Relaxed structures: Ba2YZrO6

Hydrostatic pressure was applied to Ba2YZrO6. The atoms and the lattice relaxed at each pressure.

Ba2YZrO6 (C2/m), at 5 GPa, relaxed in r2SCAN (VASP):
{"group": "C2/m", "cell": {"a": 10.385, "b": 5.981, "c": 6.052, "beta": 125.46}, "sites": [["Ba", "4i", 0.2495, 0, 0.7459], ["O", "4i", 0.2417, 0.5, 0.8056], ["O", "8j", 0.0342, 0.2569, 0.293], ["Y", "2a", 0, 0, 0], ["Zr", "2d", 0, 0.5, 0.5]]}

Ba2YZrO6 (C2/m), at 5 GPa, relaxed in PBEsol (VASP):
{"group": "C2/m", "cell": {"a": 10.296, "b": 5.922, "c": 6.016, "beta": 125.46}, "sites": [["Ba", "4i", 0.2494, 0, 0.7444], ["O", "4i", 0.2418, 0.5, 0.8134], ["O", "8j", 0.0391, 0.2563, 0.2979], ["Y", "2a", 0, 0, 0], ["Zr", "2d", 0, 0.5, 0.5]]}

Ba2YZrO6 (C2/m), at 10 GPa, relaxed in r2SCAN (VASP):
{"group": "C2/m", "cell": {"a": 10.271, "b": 5.903, "c": 6.005, "beta": 125.55}, "sites": [["Ba", "4i", 0.2496, 0, 0.7462], ["O", "4i", 0.242, 0.5, 0.8103], ["O", "8j", 0.0367, 0.2563, 0.2954], ["Y", "2a", 0, 0, 0], ["Zr", "2d", 0, 0.5, 0.5]]}

Ba2YZrO6 (C2/m), at 10 GPa, relaxed in PBEsol (VASP):
{"group": "C2/m", "cell": {"a": 10.186, "b": 5.844, "c": 5.973, "beta": 125.57}, "sites": [["Ba", "4i", 0.2495, 0, 0.745], ["O", "4i", 0.2421, 0.5, 0.8174], ["O", "8j", 0.0412, 0.2558, 0.2998], ["Y", "2a", 0, 0, 0], ["Zr", "2d", 0, 0.5, 0.5]]}

Ba2YZrO6 (C2/m), at 15 GPa, relaxed in r2SCAN (VASP):
{"group": "C2/m", "cell": {"a": 10.173, "b": 5.834, "c": 5.966, "beta": 125.65}, "sites": [["Ba", "4i", 0.2498, 0, 0.7466], ["O", "4i", 0.2422, 0.5, 0.814], ["O", "8j", 0.0386, 0.2558, 0.2972], ["Y", "2a", 0, 0, 0], ["Zr", "2d", 0, 0.5, 0.5]]}

Ba2YZrO6 (C2/m), at 15 GPa, relaxed in PBEsol (VASP):
{"group": "C2/m", "cell": {"a": 10.091, "b": 5.774, "c": 5.937, "beta": 125.69}, "sites": [["Ba", "4i", 0.2497, 0, 0.7457], ["O", "4i", 0.2424, 0.5, 0.8207], ["O", "8j", 0.0428, 0.2553, 0.3014], ["Y", "2a", 0, 0, 0], ["Zr", "2d", 0, 0.5, 0.5]]}

Ba2YZrO6 (C2/m), at 20 GPa, relaxed in r2SCAN (VASP):
{"group": "C2/m", "cell": {"a": 10.087, "b": 5.771, "c": 5.933, "beta": 125.75}, "sites": [["Ba", "4i", 0.2499, 0, 0.7471], ["O", "4i", 0.2425, 0.5, 0.8172], ["O", "8j", 0.0402, 0.2554, 0.2987], ["Y", "2a", 0, 0, 0], ["Zr", "2d", 0, 0.5, 0.5]]}

Ba2YZrO6 (C2/m), at 20 GPa, relaxed in PBEsol (VASP):
{"group": "C2/m", "cell": {"a": 10.006, "b": 5.711, "c": 5.907, "beta": 125.81}, "sites": [["Ba", "4i", 0.2499, 0, 0.7464], ["O", "4i", 0.2426, 0.5, 0.8236], ["O", "8j", 0.0442, 0.2548, 0.3028], ["Y", "2a", 0, 0, 0], ["Zr", "2d", 0, 0.5, 0.5]]}
